WOSe (P-6m2)

The starting structure is that of NbSe2 (P6_3/mmc), with Nb replaced by W and half of the Se replaced by O in one ordered arrangement.

The geometry is from rev-vdW-DF2 (VASP, 520 eV cutoff) under symmetry constraints. Values from LDA (Quantum ESPRESSO) follow a separate relaxation.

Computing times, on virtual CPUs of a shared server
Method | k-points | One run
rev-vdW-DF2 (VASP) | 9×9×2 | not given
LDA (Quantum ESPRESSO) | 9×9×2 | 5.1 min on 2 CPUs
r2SCAN (GPAW) | 9×9×2 | not given
HSE06 (VASP) | 5×5×1 | not given
One run is the wall time to compute the 6-atom cell from scratch, at fixed geometry with those k-points, plus any analysis of its bands, orbitals and charges, which differs between methods.

Formation energy (eV/atom): rev-vdW-DF2 gives −1.085, LDA gives −1.213
Bulk modulus (GPa): rev-vdW-DF2 gives 74

At 0 K, rev-vdW-DF2 finds no imaginary vibration at the zone centre.

The crystal is hexagonal, P-6m2 (No. 187), with a = 3.031 Å, c = 11.850 Å. Its sites are O 2h (1/3, 2/3, 0.3994); Se 2g (0, 0, 0.1518); W 1f (2/3, 1/3, 1/2), 1e (2/3, 1/3, 0).